Relaxed structures: SnGeO4

Biaxial strain was applied to SnGeO4 in the (010) plane. Positive strain is tensile. Indices refer to the conventional cell of the ordered crystal (Pmn21). The atoms and the rest of the lattice relaxed, so that the only stress is the imposed one.

SnGeO4 (Pmn21), -1% biaxial strain in the (010) plane, relaxed in PBE (VASP):
{"group": "Pmn2_1", "cell": {"a": 3.063, "b": 9.452, "c": 4.588}, "sites": [["Ge", "2a", 0, 0.3858, 0.001], ["O", "2a", 0, 0.0349, 0.7029], ["O", "2a", 0, 0.2362, 0.2826], ["O", "2a", 0, 0.526, 0.7002], ["O", "2a", 0, 0.7032, 0.316], ["Sn", "2a", 0, 0.8635, 0.9973]]}

SnGeO4 (Pmn21), +1% biaxial strain in the (010) plane, relaxed in PBE (VASP):
{"group": "Pmn2_1", "cell": {"a": 3.125, "b": 9.229, "c": 4.681}, "sites": [["Ge", "2a", 0, 0.3855, 0.0019], ["O", "2a", 0, 0.0309, 0.6901], ["O", "2a", 0, 0.2392, 0.2902], ["O", "2a", 0, 0.5222, 0.6956], ["O", "2a", 0, 0.7077, 0.3256], ["Sn", "2a", 0, 0.8636, 0.9966]]}

SnGeO4 (Pmn21), +2% biaxial strain in the (010) plane, relaxed in PBE (VASP):
{"group": "Pmn2_1", "cell": {"a": 3.156, "b": 9.123, "c": 4.727}, "sites": [["Ge", "2a", 0, 0.3853, 0.0021], ["O", "2a", 0, 0.0297, 0.6859], ["O", "2a", 0, 0.2399, 0.2922], ["O", "2a", 0, 0.521, 0.6946], ["O", "2a", 0, 0.7094, 0.3288], ["Sn", "2a", 0, 0.8636, 0.9963]]}

SnGeO4 (Pmn21), +2% biaxial strain in the (010) plane, other dimensions held, relaxed in PBE (VASP):
{"group": "Pmn2_1", "cell": {"a": 3.156, "b": 9.341, "c": 4.727}, "sites": [["Ge", "2a", 0, 0.3854, 0.0021], ["O", "2a", 0, 0.0317, 0.6883], ["O", "2a", 0, 0.2384, 0.2904], ["O", "2a", 0, 0.5229, 0.697], ["O", "2a", 0, 0.707, 0.326], ["Sn", "2a", 0, 0.8636, 0.9962]]}
